Al6Sb5P (Cm)

This crystal was derived from GaP (F-43m) by replacing Ga by Al, then replacing 83.3% of the P by Sb in an ordered pattern.

Structure relaxed by PBE in the program VASP. Also run on that structure: the hybrid HSE03 (VASP). Relaxed separately: the machine-learned potential MACE-MPA-0+D3(BJ).

Computing times, on virtual CPUs of a shared server
Method | k-points | One run
PBE (VASP) | 5×4×5 | 1.8 min on 1 CPU
HSE03 (VASP) | 3×3×3 | 15 min on 1 CPU
MACE-MPA-0+D3(BJ) | n/a | under 1 s on 1 CPU
One run is the wall time to compute the 12-atom cell from scratch, at fixed geometry with those k-points, plus any analysis of its bands, orbitals and charges, which differs between methods.

The formation energy's elemental references include orthorhombic P. The hardness isn't simulated, but is estimated as 0.151 times the shear modulus, by Teter's empirical rule. In tests on known covalent crystals, that was typically within 20% of the measured hardness, and at times 50% off. It leaves out the hardening of real samples by alloying, dopants and other defects.

Monoclinic, Cm (No. 8), with a = 7.473 Å, b = 12.954 Å, c = 7.473 Å, β = 109.4°
Sb 4b (0.457, 0.1623, 0.874), 4b (0.458, 0.3317, 0.376), 2a (0.960, 0, 0.874)
P 2a (0.459, 0, 0.376)
Al 4b (0.333, 0.3324, 0.998), 4b (0.342, 0.1522, 0.493), 2a (0.343, 0, 0.029), 2a (0.807, 0, 0.490)

Property | PBE | HSE03 | MACE-MPA-0+D3(BJ)
Band gap (eV) | 0.97 | 1.49 | n/a
Formation energy (eV/atom) | −0.219 | n/a | −0.141
Volume per atom (Å³) | 28.43 | n/a | 27.12
Bulk modulus (GPa) | 54 | n/a | 63
Vickers hardness estimate (GPa) | 4.7 | n/a | 4.1
Harmonic-mean electron mass (m_e) | 0.122 | n/a | n/a

In PBE the gap is direct in this ordered cell; the valence edge is mainly Sb p; the conduction edge is mainly Al s and Sb s.

At 0 K, PBE finds no imaginary vibration at the zone centre. Its PBE energy of mixing from AlP and AlSb in the F-43m structure is +27 meV/atom.